Relaxed structures: Sr6IrPt

One point defect at a time was put into Sr6IrPt: Sr vacancy; Pt-on-Ir antisite; Sr-on-Pt antisite. The perfect cell has 32 atoms. Its lattice was held, and the atoms relaxed.

Sr6IrPt (P-31c), relaxed in r2SCAN (VASP):
{"group": "P-31c", "cell": {"a": 7.377, "c": 14.203}, "sites": [["Ir", "2b", 0, 0, 0], ["Pt", "2c", "1/3", "2/3", 0.25], ["Sr", "12i", 0.0115, 0.3302, 0.3775]]}

Sr6IrPt (P-31c), relaxed in PBEsol (VASP):
{"group": "P-31c", "cell": {"a": 7.25, "c": 13.977}, "sites": [["Ir", "2b", 0, 0, 0], ["Pt", "2d", "1/3", "2/3", 0.75], ["Sr", "12i", 0.0081, 0.33, 0.6228]]}

A neutral Sr vacancy in Sr6IrPt (P-31c), 32-atom cell, relaxed in r2SCAN (VASP):
31
Lattice="7.3774 0 0 -3.6887 6.389 0 0 0 28.4062" pbc="T T T"
Sr 2.319 4.368 1.747
Sr -1.437 6.343 1.753
Pt -0.041 4.44 3.591
Sr 4.979 0.129 5.23
Sr 1.077 2.283 5.354
Sr -2.445 4.519 5.386
Ir -0.06 0.159 7.067
Sr 2.363 0.217 8.793
Sr 6.078 2.168 8.832
Sr 2.521 4.425 8.827
Pt 3.653 2.237 10.63
Sr 4.976 0.165 12.447
Sr 4.818 4.361 12.435
Sr 1.248 2.104 12.461
Ir -0.002 0.048 14.198
Sr 2.431 4.377 15.929
Sr -1.137 2.126 15.955
Sr -1.295 6.321 15.953
Pt 0.026 4.244 17.765
Sr 1.152 2.06 19.579
Sr -2.405 4.297 19.561
Sr 1.331 6.259 19.601
Ir -3.637 6.31 21.332
Sr 6.178 1.95 23.073
Sr 2.66 4.167 23.08
Sr -1.235 6.344 23.061
Pt 3.757 1.979 24.892
Sr 1.291 1.779 26.627
Sr 1.343 6.224 26.609
Sr 4.902 3.96 26.891
Ir 3.701 6.144 28.3

A neutral Sr vacancy in Sr6IrPt (P-31c), 32-atom cell, relaxed in PBEsol (VASP):
31
Lattice="7.2497 0 0 -3.6249 6.2784 0 0 0 27.954" pbc="T T T"
Sr 2.309 4.276 1.731
Sr -1.385 6.275 1.73
Pt -0.051 4.336 3.513
Sr 4.883 0.138 5.118
Sr 1.08 2.235 5.267
Sr -2.417 4.405 5.288
Ir -0.067 0.143 6.947
Sr 2.329 0.184 8.646
Sr 5.981 2.14 8.69
Sr 2.45 4.343 8.689
Pt 3.585 2.192 10.458
Sr 4.875 0.138 12.244
Sr 4.756 4.282 12.232
Sr 1.21 2.085 12.259
Ir -0.005 0.045 13.971
Sr -1.143 2.087 15.705
Sr 2.401 4.279 15.679
Sr -1.264 6.23 15.703
Pt 0.025 4.172 17.484
Sr 1.156 2.026 19.266
Sr -2.376 4.206 19.251
Sr 1.296 6.176 19.29
Ir -3.574 6.206 20.997
Sr 6.083 1.943 22.713
Sr 2.589 4.102 22.72
Sr -1.202 6.218 22.706
Pt 3.694 1.958 24.503
Sr 1.251 1.786 26.198
Sr 1.307 6.103 26.185
Sr 4.847 3.892 26.486
Ir 3.637 6.06 27.857

A neutral Pt-on-Ir antisite in Sr6IrPt (P-31c), 32-atom cell, relaxed in r2SCAN (VASP):
{"group": "P-3", "cell": {"a": 7.377, "c": 28.406}, "sites": [["Ir", "1b", 0, 0, 0.5], ["Ir", "2c", 0, 0, 0.2507], ["Pt", "1a", 0, 0, 0], ["Pt", "2d", "1/3", "2/3", 0.1257], ["Pt", "2d", "1/3", "2/3", 0.6246], ["Sr", "6g", 0.0107, 0.6812, 0.1894], ["Sr", "6g", 0.0109, 0.3351, 0.0626], ["Sr", "6g", 0.0112, 0.3302, 0.5611], ["Sr", "6g", 0.0115, 0.681, 0.6882]]}

A neutral Pt-on-Ir antisite in Sr6IrPt (P-31c), 32-atom cell, relaxed in PBEsol (VASP):
{"group": "P-3", "cell": {"a": 7.25, "c": 27.954}, "sites": [["Ir", "1b", 0, 0, 0.5], ["Ir", "2c", 0, 0, 0.2508], ["Pt", "1a", 0, 0, 0], ["Pt", "2d", "1/3", "2/3", 0.1258], ["Pt", "2d", "1/3", "2/3", 0.6246], ["Sr", "6g", 0.0074, 0.678, 0.1894], ["Sr", "6g", 0.0077, 0.33, 0.5612], ["Sr", "6g", 0.0079, 0.3347, 0.0627], ["Sr", "6g", 0.0079, 0.6777, 0.688]]}

A neutral Sr-on-Pt antisite in Sr6IrPt (P-31c), 32-atom cell, relaxed in r2SCAN (VASP):
32
Lattice="7.3774 0 0 -3.6887 6.389 0 0 0 28.4062" pbc="T T T"
Ir 6.944 0.053 0.155
Sr 2.245 1.289 0.994
Sr 0.919 4.773 1.356
Sr 5.889 1.928 2.004
Sr 4.184 5.095 2.609
Sr 1.484 1.769 5.329
Sr 1.497 6.082 5.532
Sr -2.12 3.944 5.93
Ir -3.469 6.187 7.157
Sr 2.658 4.092 8.921
Sr 6.304 1.773 9.042
Sr -1.128 6.303 8.987
Pt 3.782 1.997 10.757
Sr 1.311 1.924 12.552
Sr 4.839 4.178 12.552
Sr 1.305 6.321 12.558
Ir 3.677 6.297 14.275
Sr 6.191 2.041 15.979
Sr 2.37 4.284 16.02
Sr -1.337 6.278 16.006
Pt -0.115 4.205 17.792
Sr 0.981 2.09 19.62
Sr 4.779 4.367 19.564
Sr 1.107 6.315 19.555
Ir 3.461 6.384 21.32
Sr 5.73 2.063 22.935
Sr 2.28 4.299 23.027
Sr 2.099 0.059 23.108
Pt 3.334 2.191 24.906
Sr 0.631 2.067 26.313
Sr 4.69 0.06 26.428
Sr 4.432 4.23 26.937

A neutral Sr-on-Pt antisite in Sr6IrPt (P-31c), 32-atom cell, relaxed in PBEsol (VASP):
32
Lattice="7.2497 0 0 -3.6249 6.2784 0 0 0 27.954" pbc="T T T"
Ir 6.833 0.066 0.16
Sr 2.24 1.306 0.94
Sr 0.886 4.706 1.337
Sr 5.806 1.894 2.028
Sr 4.128 5.03 2.595
Sr 1.47 1.736 5.224
Sr 1.45 5.954 5.426
Sr -2.075 3.823 5.844
Ir -3.409 6.07 7.008
Sr 2.589 4.018 8.769
Sr -1.101 6.167 8.833
Sr 6.214 1.738 8.903
Pt 3.716 1.959 10.574
Sr 1.279 1.909 12.345
Sr 4.777 4.105 12.347
Sr 1.267 6.187 12.351
Ir 3.611 6.19 14.044
Sr 6.057 2.013 15.717
Sr 2.336 4.198 15.77
Sr -1.307 6.195 15.755
Pt -0.119 4.135 17.51
Sr 1.074 6.232 19.242
Sr 0.983 2.053 19.305
Sr 4.679 4.278 19.253
Ir 7.021 0 20.991
Sr 5.631 2.052 22.578
Sr 2.21 4.219 22.659
Sr 2.07 0.047 22.753
Pt 3.273 2.161 24.534
Sr 0.59 2.043 25.89
Sr 4.619 0.028 25.997
Sr 4.383 4.159 26.527
